Relaxed structures: HfSi7C8

One point defect at a time was put into HfSi7C8: Si-on-C antisite (site 2 of 8); C vacancy (site 7 of 8); Si vacancy (site 2 of 7). The perfect cell has 32 atoms. Its lattice was held, and the atoms relaxed.

A neutral Si-on-C antisite (site 2 of 8) in HfSi7C8 (Pm), 32-atom cell, relaxed in r2SCAN:
32
Lattice="0 -6.27 0 5.4493 -3.135 -0.0167 -0.0315 3.135 10.3016" pbc="T T T"
C 5.438 -6.27 0.041
Si 2.813 -4.542 1.816
Si 5.283 -3.135 1.824
Si 2.813 -1.728 1.816
Si 0.004 -3.135 1.93
C 4.555 -7.845 2.534
C 4.555 -4.695 2.534
C 1.806 -3.135 2.513
Si 1.826 -6.27 2.565
Si 1.832 -3.135 4.412
Si 4.55 -4.692 4.457
Si 4.55 -1.578 4.457
Si 1.803 0 4.738
C 2.761 -4.653 5.009
C 2.761 -1.617 5.009
C 0.016 -3.135 5.118
C 5.406 -3.135 5.226
Hf 2.684 -4.685 7.122
Si -0.014 -3.135 7.082
Si 5.388 -3.135 7.143
Hf 2.684 -1.585 7.122
C 0.713 -1.566 7.82
C 3.769 0 7.787
C 0.713 1.566 7.82
C 3.747 -3.135 7.919
Si 3.619 0 9.595
Si 3.613 -3.135 9.724
Si 0.82 -1.565 9.686
Si 0.82 1.565 9.686
C 2.685 -1.531 10.227
C 2.685 1.531 10.227
C 5.37 0 10.266

A neutral Si-on-C antisite (site 2 of 8) in HfSi7C8 (Pm), 32-atom cell, relaxed in PBEsol:
32
Lattice="0 -6.2634 0 5.4444 -3.1317 -0.0205 -0.0388 3.1317 10.2922" pbc="T T T"
C 5.429 -6.263 0.036
Si 2.814 -4.532 1.812
Si 5.28 -3.132 1.818
Si 2.814 -1.731 1.812
Si 0.003 -3.132 1.93
C 4.553 -7.836 2.53
C 4.553 -4.691 2.53
C 1.8 -3.132 2.511
Si 1.832 -6.263 2.576
Si 4.547 -4.687 4.449
Si 1.827 -3.132 4.407
Si 4.547 -1.576 4.449
Si 1.798 0 4.759
C 2.759 -4.646 5.001
C 2.759 -1.617 5.001
C 0.016 -3.132 5.109
C 5.395 -3.132 5.215
Hf 2.673 -4.68 7.111
Si -0.013 -3.132 7.062
Si 5.378 -3.132 7.126
Hf 2.673 -1.583 7.111
C 0.705 -1.565 7.811
C 3.762 0 7.772
C 0.705 1.565 7.811
C 3.735 -3.132 7.91
Si 3.604 0 9.582
Si 3.595 -3.132 9.718
Si 0.809 -1.563 9.677
Si 0.809 1.563 9.677
C 2.67 -1.529 10.216
C 2.67 1.529 10.216
C 5.356 0 10.251

A neutral C vacancy (site 7 of 8) in HfSi7C8 (Pm), 32-atom cell, spin-polarized, relaxed in r2SCAN:
31
Lattice="0 -6.27 0 5.4493 -3.135 -0.0167 -0.0315 3.135 10.3016" pbc="T T T"
C 5.446 -6.262 0.031
C 2.717 -4.702 -0.003
C 5.446 -3.143 0.031
C 2.716 -1.567 0.043
Si 2.717 -4.702 1.921
Si -0.003 -3.137 1.94
Si -0.003 0.002 1.94
Si 2.724 -1.567 1.951
C 4.556 -7.837 2.553
C 1.804 -6.257 2.557
C 4.537 -4.702 2.572
C 1.804 -3.148 2.557
Si 4.567 -4.702 4.489
Si 1.795 -3.126 4.465
Si 4.546 -1.567 4.465
Si 1.795 -0.009 4.465
C 2.74 -1.567 4.954
C -0.015 -3.144 5.188
C -0.015 0.009 5.188
Hf 2.706 -4.702 6.721
Si 5.416 -6.272 7.128
Si 5.416 -3.133 7.128
Hf 2.681 -1.567 7.085
C 3.708 -3.202 7.827
C 0.729 -1.567 7.837
C 3.708 0.067 7.827
C 0.811 1.567 7.78
Si 3.61 -3.156 9.689
Si 0.839 -1.567 9.707
Si 3.61 0.021 9.689
Si 0.873 1.567 9.686

A neutral C vacancy (site 7 of 8) in HfSi7C8 (Pm), 32-atom cell, spin-polarized, relaxed in PBEsol:
31
Lattice="0 -6.2634 0 5.4444 -3.1317 -0.0205 -0.0388 3.1317 10.2922" pbc="T T T"
C 5.44 -6.254 0.026
C 2.713 -4.698 -0.006
C 5.44 -3.141 0.026
C 2.712 -1.566 0.045
Si 2.714 -4.698 1.915
Si -0.006 -3.132 1.941
Si -0.006 0.001 1.941
Si 2.72 -1.566 1.954
C 4.551 -7.829 2.548
C 1.801 -6.249 2.555
C 4.529 -4.698 2.568
C 1.801 -3.146 2.555
Si 4.549 -4.698 4.484
Si 1.792 -3.133 4.463
Si 4.541 -1.566 4.46
Si 1.792 0.002 4.463
C 2.734 -1.566 4.947
C -0.017 -3.14 5.181
C -0.017 0.009 5.181
Hf 2.697 -4.698 6.713
Si 5.411 -6.266 7.108
Si 5.411 -3.129 7.108
Hf 2.672 -1.566 7.073
C 3.699 -3.204 7.815
C 0.723 -1.566 7.828
C 3.699 0.072 7.815
C 0.811 1.566 7.771
Si 3.598 -3.153 9.68
Si 0.83 -1.566 9.699
Si 3.598 0.022 9.68
Si 0.866 1.566 9.676

A neutral Si vacancy (site 2 of 7) in HfSi7C8 (Pm), 32-atom cell, relaxed in r2SCAN (doubtful: the cell, or its vacuum, may be too small for this result):
31
Lattice="0 -6.27 0 5.4493 -3.135 -0.0167 -0.0315 3.135 10.3016" pbc="T T T"
C 2.755 -4.559 0.007
C 0.02 -3.056 0.035
C 2.732 -7.708 0.115
C 0.074 -6.169 0.092
Si 2.817 -4.555 1.888
Si 0.06 -3.053 1.898
Si 2.768 -1.426 2.046
Si 0.138 0.101 2.036
C 4.66 -4.621 2.493
C 1.839 -3.023 2.501
C 4.605 -7.774 2.59
C 2.001 -6.027 2.762
C 2.463 -5.303 4.313
Si 4.388 -4.94 4.317
Si 1.789 -3.484 4.284
Si 4.57 -1.667 4.452
C -0.013 -3.25 5.157
C 3.135 -2.597 5.232
C 4.6 -3.34 5.35
Hf 2.669 -4.559 6.758
Hf 2.669 -1.431 7.011
Si 5.409 -6.222 7.12
Si 5.252 -3.121 7.21
C 0.731 -1.502 7.807
C 3.711 0.217 7.826
C 0.769 1.597 7.774
C 3.586 -3.032 7.963
Si 0.888 -1.475 9.699
Si 3.655 0.156 9.723
Si 0.894 1.652 9.707
Si 3.603 -3.028 9.764

A neutral Si vacancy (site 2 of 7) in HfSi7C8 (Pm), 32-atom cell, relaxed in PBEsol (doubtful: the cell, or its vacuum, may be too small for this result):
31
Lattice="0 -6.2634 0 5.4444 -3.1317 -0.0205 -0.0388 3.1317 10.2922" pbc="T T T"
C 2.755 -4.547 0.003
C 0.02 -3.052 0.03
C 2.729 -7.694 0.119
C 0.079 -6.161 0.095
Si 2.819 -4.547 1.884
Si 0.058 -3.052 1.895
Si 2.763 -1.416 2.048
Si 0.149 0.102 2.04
C 4.658 -4.615 2.488
C 1.838 -3.017 2.499
C 4.602 -7.765 2.587
C 2.005 -6.014 2.789
C 2.446 -5.326 4.281
Si 4.378 -4.95 4.311
Si 1.777 -3.494 4.28
Si 4.565 -1.669 4.449
C -0.011 -3.253 5.158
C 3.135 -2.624 5.237
C 4.573 -3.352 5.346
Hf 2.652 -4.544 6.731
Hf 2.657 -1.413 6.987
Si 5.403 -6.215 7.108
Si 5.238 -3.117 7.198
C 0.729 -1.499 7.8
C 3.7 0.233 7.813
C 0.765 1.592 7.767
C 3.562 -3.017 7.945
Si 0.885 -1.471 9.689
Si 3.648 0.165 9.713
Si 0.889 1.652 9.696
Si 3.591 -3.019 9.752
